Orthorhombic ScPt2Pb from first principles

This crystal was modelled from ScPt2Si (Cmcm) by replacing Si by Ge, then replacing Ge by Pb.

Method
We optimised the atoms and lattice with plane-wave r2SCAN in our DFT code, keeping the symmetry. For comparison we relaxed it with the hybrid HSE06 (our DFT code), PBEsol (our DFT code) and the machine-learned potential MACE-MPA-0.

Computing times, on virtual CPUs of a shared AMD EPYC server
Method | k-points | One run
r2SCAN (our DFT code) | 11×11×5 | 99 s on 1 CPU
r2SCAN (VASP) | 11×11×5 | not given
PBEsol (our DFT code) | 11×11×5 | 59 s on 1 CPU
mBEEF (VASP) | 11×11×5 | not given
r2SCAN (our DFT code, second run) | 11×11×5 | 68 s on 1 CPU
HSE03 (our DFT code) | 9×9×4 | 63 s on 8 CPUs
HSE06 (our DFT code) | 9×9×4 | 61 s on 8 CPUs
MACE-MPA-0 | n/a | under 1 s on 1 CPU
One run is the wall time to compute the 8-atom cell from scratch, at fixed geometry with those k-points, plus any analysis of its bands, orbitals and charges, which differs between methods.

The cell's proportions changed by 43% as it relaxed. HSE06 tends to make a metal's bands too wide and its moments too large, so a GGA is often nearer to measurement. The density of states is a broadened average over interpolated bands, and can be 20% or more from the value at the Fermi level itself.

Structure
The crystal is orthorhombic (Cmcm). Its primitive cell in POSCAR format:
ScPt2Pb
1.0
1.6894 -6.6703 0
1.6894 6.6703 0
0 0 6.9687
Pb Sc Pt
2 2 4
Direct
0.2447 0.7553 0.25
0.7553 0.2447 0.75
0.9779 0.0221 0.25
0.0221 0.9779 0.75
0.6029 0.3971 0.0403
0.3971 0.6029 0.9597
0.3971 0.6029 0.5403
0.6029 0.3971 0.4597

Properties
Property | r2SCAN | HSE06 | PBEsol | MACE-MPA-0
Formation energy (eV/atom) | −0.859 | −0.934 | −0.759 | −0.775
Volume per atom (Å³) | 19.63 | 19.45 | 19.14 | 20.20
Bulk modulus (GPa) | n/a | n/a | 118 | 90
Density of states at E_F (states/eV per atom) | 0.45 | 0.35 | 0.47 | n/a
Shear modulus (GPa) | n/a | n/a | 35 | 28
Debye temperature from elasticity (K) | n/a | n/a | 200 | 180
Highest phonon at Γ (cm⁻¹) | n/a | n/a | 247 | 222

It has no band gap in r2SCAN. It has none in HSE03 or HSE06 either.

Stability
At 0 K, PBEsol finds no imaginary vibration at the zone centre, though MACE-MPA-0 finds it unstable, with imaginary vibration in a supercell of 64 atoms (down to 26i cm⁻¹).